Magnetic moments of RbErFeSe3 (Cmcm)

The starting structure is that of CsGdCdSe3 (Cmcm), with Gd replaced by Er, Cd replaced by Fe, and Cs replaced by Rb.

Method
VASP relaxed the atoms and the lattice in PBE, with PBE PAW potentials (Fe_pv, Se, Rb_sv, Er_3), a 520 eV cutoff, Gaussian smearing of 0.05 eV and 3×3×2 k-points along the computed cell's own vectors. The spins are collinear and spin–orbit coupling is left out, so no moment has an orbital part. An atom's moment is the part within a sphere round it, so the atoms' moments needn't add up to the cell's. In a test, such moments on V to Ni lay typically 0.2 to 0.4 μB from measured ordered moments. In a test, a search of spin orders like the one below ended with antiparallel spins for three in four known antiferromagnets, and with parallel ones for seven in eight ferromagnets.

Computing times, on virtual CPUs of a shared Intel Xeon server
Method | k-points | Work | Runs | Total CPU time
PBE (VASP) | 3×3×2 | 1 cell of 24 atoms, relaxed | 9 | 14 h
A total includes any relaxation, mostly from another method's geometry, and further runs for band edges, spin states, other properties or references, whose cells and meshes can differ.

The 4f electrons of Er are frozen in the core, as in Er³⁺, so no computed moment includes theirs. By Hund's rules the free ion has 9 μB, from spin and orbit together, and a crystal's field can lower that. The PBE formation energy is against the pure elements, each relaxed by the same method. It includes the fitted corrections of Wang et al. (2021) that the Materials Project uses: −0.472 eV for each Se. In a test on known compounds, such values lay typically 0.05 eV per atom from measured enthalpies, and over 0.18 in one case of ten. It doesn't show whether the crystal is stable against other compounds.

Structure
The crystal is orthorhombic (Cmcm). Its 24-atom cell in extended XYZ format, in Å:
24
Lattice="2.0541 -7.8213 0 8.2163 0 0 0 0 10.7346" pbc="T T T"
Fe 2.054 -0.432 2.684
Fe 4.108 -7.389 8.051
Fe 6.162 -0.432 2.684
Fe 8.216 -7.389 8.051
Se 2.054 -1.844 0.704
Se 4.108 -5.978 6.071
Se 4.108 -5.978 10.031
Se 2.054 -1.844 4.663
Se 2.054 -6.845 2.684
Se 4.108 -0.976 8.051
Se 6.162 -1.844 0.704
Se 8.216 -5.977 6.071
Se 8.216 -5.977 10.031
Se 6.162 -1.844 4.663
Se 6.162 -6.845 2.684
Se 8.216 -0.976 8.051
Rb 4.108 -3.96 2.684
Rb 2.054 -3.861 8.051
Rb 8.216 -3.96 2.684
Rb 6.162 -3.861 8.051
Er 0 0 0
Er 0 0 5.367
Er 4.108 0 0
Er 4.108 0 5.367

Spin moments in μB, without the 4f electrons of Er, in the same order of atoms:
PBE: 3.10 −3.10 −3.10 3.10 0.08 −0.08 −0.08 0.08 0.00 0.00 −0.08 0.08 0.08 −0.08 0.00 0.00 0.00 0.00 0.00 0.00 0.00 0.00 0.00 0.00

Results
Property | Method and value
Net spin moment of the 24-atom cell, without the 4f electrons of Er | PBE gives 0.00 μB
Formation energy | PBE gives −1.438 eV/atom
Volume | PBE gives 28.74 Å³ per atom

In PBE the state given has antiparallel spins that cancel, and no gap or one of under 0.1 eV. Its spins started with sizes of 5 μB on Fe. The cell was doubled to hold this order. The crystal was first relaxed from a start with parallel spins, and two other patterns of signs were then tried at that geometry. The lower lay 33 meV per atom of Fe below the first state, so it was relaxed in its turn and is the one given. The first had parallel spins, with a net moment of 16.00 μB for this cell. An order that wasn't tried may lie lower. The relaxation kept the symmetry of the atoms and their starting spins. Any distortions of under 0.02 Å were then averaged out.